Trigonal TiMo4Cr3N8 from first principles

The starting structure is that of MoN (P6_3/mmc), with 1/8 of the Mo replaced by Ti and 3/8 of the Mo replaced by Cr in one ordered arrangement.

The geometry is from r2SCAN (VASP, 520 eV cutoff) under symmetry constraints. Values from PBEsol (VASP) and the machine-learned potential MACE-MPA-0 follow a separate relaxation.

Computing times, on virtual CPUs of a shared Intel Xeon server
Method | k-points | One run
r2SCAN (VASP) | 13×13×2 | 4.2 min on 12 CPUs
PBEsol (VASP) | 13×13×2 | 2.3 min on 16 CPUs
MACE-MPA-0 | n/a | under 1 s on 1 CPU
One run is the wall time to compute the 16-atom cell from scratch, at fixed geometry with those k-points, plus any analysis of its bands, orbitals and charges, which differs between methods.

The properties listed below are for a state with no moment on Cr. The density of states is a broadened average over interpolated bands, and can be 20% or more from the value at the Fermi level itself.

The crystal is trigonal (P3m1). Its primitive cell in extended XYZ format, in Å:
16
Lattice="-1.4035 -2.4309 0 2.807 0 0 0 0 21.7713" pbc="T T T"
N 1.403 -0.81 4.279
N 0 -1.621 6.825
N 0 -1.621 9.324
N 1.403 -0.81 1.532
N 1.403 -0.81 15.014
N 0 -1.621 17.56
N 0 -1.621 20.306
N 1.403 -0.81 12.226
Ti 0 0 13.617
Cr 0 0 8.098
Cr 0 0 5.596
Cr 0 0 16.233
Mo 0 0 2.911
Mo 0 0 0.027
Mo 0 0 18.919
Mo 0 0 10.816

Formation energy (eV/atom): r2SCAN gives −0.641, PBEsol gives −0.780, MACE-MPA-0 gives −0.558
Volume per atom (Å³): r2SCAN gives 9.28, PBEsol gives 9.08, MACE-MPA-0 gives 9.43
Bulk modulus (GPa): MACE-MPA-0 gives 358
Density of states within 0.4 eV of E_F (states/eV per atom): r2SCAN gives 0.54, PBEsol gives 0.54

It has no band gap in r2SCAN, and the states at the Fermi level are mainly Cr d and Mo d.

At 0 K, MACE-MPA-0 finds no imaginary vibration in a supercell of 64 atoms.